Crystal record: Ag2GaAlSe2S2 (C2)

Ag2GaAlSe2S2 was built from Ag2GaAlSe4 (I-4; itself made from AgGaSe2 by substitution) by making a 1 + 1 superlattice of Se and S (001) planes.

Method
The geometry is from PBEsol (VASP, 450 eV cutoff) under symmetry constraints. Single-point runs followed with the hybrid HSE06@PBE (GPAW) and PBE+D3(BJ) (GPAW). Values from the machine-learned potential PET-OMAD-S follow a separate relaxation.

Computing times, on virtual CPUs of a shared server
Method | k-points | One run
PBEsol (VASP) | 5×5×5 | not given
PBE+D3(BJ) (GPAW) | 5×5×5 | 2.7 min on 2 CPUs
HSE06@PBE (GPAW) | 3×3×3 | 2.4 min on 2 CPUs
PET-OMAD-S | n/a | under 1 s on 1 CPU
One run is the wall time to compute the 8-atom cell from scratch, at fixed geometry with those k-points, plus any analysis of its bands, orbitals and charges, which differs between methods.

The formation energy's elemental references include the S8 molecule.

Properties
Property | Method and value
Band gap (eV) | PBEsol gives 1.06, HSE06@PBE gives 2.21, PBE+D3(BJ) gives 1.16
Formation energy (eV/atom) | PBEsol gives −0.561, PET-OMAD-S gives −0.560
Volume per atom (Å³) | PBEsol gives 22.38, PET-OMAD-S gives 22.39
Harmonic-mean electron mass (m_e) | PBEsol gives 0.132
Harmonic-mean hole mass (m_e) | PBEsol gives 0.39

In PBEsol the gap is direct; the valence edge is mainly Ag d, S p and Se p.

Stability
At 0 K, PET-OMAD-S finds a vibration that is very soft or unstable.

Structure
The crystal is monoclinic (C2). Its primitive cell in POSCAR format:
Ag2GaAlSe2S2
1.0
5.8563 -0.001 0
-0.0009 5.6816 0
2.9277 2.8403 5.3804
Al Ga S Se Ag
1 1 2 2 2
Direct
0.4956 0.4956 0.0089
0.2513 0.7513 0.4973
0.5845 0.6261 0.248
0.1676 0.1259 0.248
0.3767 0.8552 0.7515
0.8718 0.3933 0.7515
0.983 0.983 0.034
0.7696 0.2696 0.4608

Al has 2 S at 2.27 and 2 Se at 2.40 Å; Ga has 2 S at 2.30 and 2 Se at 2.40 Å; Ag has 2 S at 2.50 and 2 Se at 2.61 to 2.62 Å.